Pt4Te3Se5 (Pm)

This crystal was built from PtTe2 (P-3m1) by relaxing it anew from a structure of space group Pnma, then replacing 62.5% of the Te by Se in an ordered pattern.

The geometry is from PBEsol (VASP, 450 eV cutoff) under symmetry constraints. Values from the machine-learned potential PET-OMAD-S follow a separate relaxation.

Computing times, on virtual CPUs of a shared Intel Xeon server
Method | k-points | One run
PBEsol (VASP) | 3×8×6 | not given
r2SCAN (GPAW) | 3×8×6 | 6 min on 8 CPUs
MS1 (VASP) | 3×8×6 | not given
PET-OMAD-S | n/a | under 1 s on 1 CPU
One run is the wall time to compute the 12-atom cell from scratch, at fixed geometry with those k-points, plus any analysis of its bands, orbitals and charges, which differs between methods.

The density of states is a broadened average over interpolated bands, and can be 20% or more from the value at the Fermi level itself.

Formation energy (eV/atom): PBEsol gives −0.350, PET-OMAD-S gives −0.343
Volume per atom (Å³): PBEsol gives 21.55, PET-OMAD-S gives 21.62
Bulk modulus (GPa): PET-OMAD-S gives 82
Density of states within 0.4 eV of E_F (states/eV per atom): PBEsol gives 0.38

It has no band gap in PBEsol, and the states at the Fermi level are mainly Pt d and Se p.

At 0 K, PET-OMAD-S finds no imaginary vibration in a supercell of 48 atoms.

data_Pt4Te3Se5
_symmetry_space_group_name_H-M 'Pm'
_symmetry_Int_Tables_number 6
_cell_length_a 5.001
_cell_length_b 3.89
_cell_length_c 13.295
_cell_angle_alpha 90
_cell_angle_beta 91.08
_cell_angle_gamma 90
loop_
_atom_site_label
_atom_site_fract_x
_atom_site_fract_y
_atom_site_fract_z
Te1 0.7686 0 0.3057
Se1 0.2109 0.5 0.6965
Se2 0.2771 0.5 0.1911
Se3 0.7258 0 0.8056
Se4 0.2254 0 0.4599
Te2 0.7547 0.5 0.5478
Se5 0.7714 0.5 0.037
Te3 0.2961 0 0.9541
Pt1 0.0062 0 0.1244
Pt2 0.0101 0.5 0.8694
Pt3 0.4677 0.5 0.374
Pt4 0.486 0 0.6344